Relaxed structures: NbWAl10

The amount of Cd in NbWAl10 was varied, by putting it in place of one Al atom (site 1 of 5) in cells of 48 and 12 atoms. In each cell the atoms and the lattice relaxed.

Cd substituting for Al (site 1 of 5) in NbWAl10 (P312), 2.5% Cd, relaxed in r2SCAN (VASP):
{"group": "P312", "cell": {"a": 9.874, "c": 8.901}, "sites": [["Al", "1a", 0, 0, 0], ["Al", "1d", "1/3", "2/3", 0.5], ["Al", "1e", "2/3", "1/3", 0], ["Al", "3j", 0.0001, 0.5, 0], ["Al", "3j", 0.168, 0.3359, 0], ["Al", "3k", 0.338, 0.169, 0.5], ["Al", "3k", 0.5, 0.0001, 0.5], ["Al", "6l", 0.1687, 0.5059, 0.7509], ["Al", "6l", 0.174, 0.0011, 0.7536], ["Al", "6l", 0.3328, 0.0029, 0.2487], ["Al", "6l", 0.498, 0.1662, 0.7521], ["Cd", "1b", 0, 0, 0.5], ["Nb", "1f", "2/3", "1/3", 0.5], ["Nb", "3k", 0.1706, 0.3413, 0.5], ["W", "1c", "1/3", "2/3", 0], ["W", "3j", 0.3331, 0.1665, 0]]}

Cd substituting for Al (site 1 of 5) in NbWAl10 (P312), 2.5% Cd, relaxed in PBE (VASP):
{"group": "P312", "cell": {"a": 9.97, "c": 8.953}, "sites": [["Al", "1a", 0, 0, 0], ["Al", "1d", "1/3", "2/3", 0.5], ["Al", "1e", "2/3", "1/3", 0], ["Al", "3j", 0.0001, 0.5, 0], ["Al", "3j", 0.1681, 0.3362, 0], ["Al", "3k", 0.3381, 0.169, 0.5], ["Al", "3k", 0.5001, 0.0002, 0.5], ["Al", "6l", 0.1693, 0.5059, 0.7509], ["Al", "6l", 0.1757, 0.0006, 0.7534], ["Al", "6l", 0.3318, 0.0026, 0.2487], ["Al", "6l", 0.4985, 0.1672, 0.7521], ["Cd", "1b", 0, 0, 0.5], ["Nb", "1f", "2/3", "1/3", 0.5], ["Nb", "3k", 0.1708, 0.3416, 0.5], ["W", "1c", "1/3", "2/3", 0], ["W", "3j", 0.333, 0.1665, 0]]}

Cd substituting for Al (site 1 of 5) in NbWAl10 (P312), 10% Cd, relaxed in r2SCAN (VASP):
12
Lattice="-2.5179 4.3611 0 -2.5179 -4.3611 0 0 0 8.8276" pbc="T T T"
W -2.518 -1.454 0
Al 0 0 0
Al -2.518 1.454 0
Al -3.377 -2.824 2.18
Al -0.901 -1.513 2.18
Al -3.275 -0.024 2.18
Al -2.518 -1.454 4.414
Cd 0 0 4.414
Nb -2.518 1.454 4.414
Al -1.658 -2.824 6.647
Al -4.135 -1.513 6.647
Al -1.761 -0.024 6.647

Cd substituting for Al (site 1 of 5) in NbWAl10 (P312), 10% Cd, relaxed in PBE (VASP):
12
Lattice="-2.5481 4.4135 0 -2.5481 -4.4135 0 0 0 8.8572" pbc="T T T"
W -2.548 -1.471 0
Al 0 0 0
Al -2.548 1.471 0
Al -3.432 -2.842 2.19
Al -0.92 -1.551 2.19
Al -3.293 -0.021 2.19
Al -2.548 -1.471 4.429
Cd 0 0 4.429
Nb -2.548 1.471 4.429
Al -1.665 -2.842 6.667
Al -4.177 -1.551 6.667
Al -1.803 -0.021 6.667

Cd substituting for Al (site 1 of 5) in NbWAl10 (P312), 10% Cd, relaxed in PBEsol (GPAW):
12
Lattice="-2.5203 4.3654 0 -2.5203 -4.3654 0 0 0 8.8222" pbc="T T T"
W -2.52 -1.455 0
Al 0 0 0
Al -2.52 1.455 0
Al -3.384 -2.827 2.184
Al -0.901 -1.517 2.184
Al -3.277 -0.022 2.184
Al -2.52 -1.455 4.411
Cd 0 0 4.411
Nb -2.52 1.455 4.411
Al -1.657 -2.827 6.638
Al -4.14 -1.517 6.638
Al -1.764 -0.022 6.638
